Relaxed structures: CoNiGeSi

Films of CoNiGeSi with (110) faces were cut to different thicknesses. Each has the bulk's composition, and bare surfaces. Indices refer to the conventional cell of the ordered crystal (Pmm2). On the tetragonal axes of the simpler crystal in which Si and Ge aren't told apart, (110) is of the type {110}. The in-plane lattice was held at the bulk's, and all atoms relaxed.

The (110) surface of CoNiGeSi (Pmm2), 4.4 Å film, relaxed in PBEsol (Quantum ESPRESSO):
8
Lattice="4.472 0 0 0 4.7494 0 0 0 15.2235" pbc="T T F"
Ge 4.126 3.985 6.27
Ni 4.126 1.597 6.449
Si 1.89 0.776 6.624
Co 1.89 3.14 6.753
Co 4.126 3.14 8.471
Si 4.126 0.776 8.599
Ni 1.89 1.597 8.774
Ge 1.89 3.985 8.954

The (110) surface of CoNiGeSi (Pmm2), 6.7 Å film, relaxed in PBEsol (Quantum ESPRESSO):
12
Lattice="4.472 0 0 0 4.7494 0 0 0 17.447" pbc="T T F"
Ge 4.211 3.958 6.391
Si 1.972 0.785 6.518
Ni 4.212 1.59 6.603
Co 1.988 3.128 6.632
Si 4.01 0.773 8.724
Ni 1.774 1.614 8.724
Co 4.01 3.169 8.724
Ge 1.774 4.017 8.724
Ni 3.808 1.59 10.844
Co 1.56 3.128 10.815
Si 1.576 0.785 10.929
Ge 3.809 3.958 11.056

The (110) surface of CoNiGeSi (Pmm2), 8.9 Å film, relaxed in PBEsol (Quantum ESPRESSO):
16
Lattice="4.472 0 0 0 4.7494 0 0 0 19.6705" pbc="T T F"
Ge 3.899 3.956 6.287
Ni 3.898 1.587 6.464
Si 1.662 0.807 6.608
Co 1.663 3.119 6.695
Si 3.898 0.78 8.581
Co 3.898 3.155 8.565
Ge 1.661 3.987 8.821
Ni 1.662 1.607 8.916
Ni 3.891 1.607 10.755
Ge 3.892 3.987 10.849
Si 1.655 0.78 11.089
Co 1.655 3.155 11.106
Co 3.891 3.119 12.976
Si 3.891 0.807 13.063
Ni 1.655 1.587 13.207
Ge 1.654 3.956 13.383
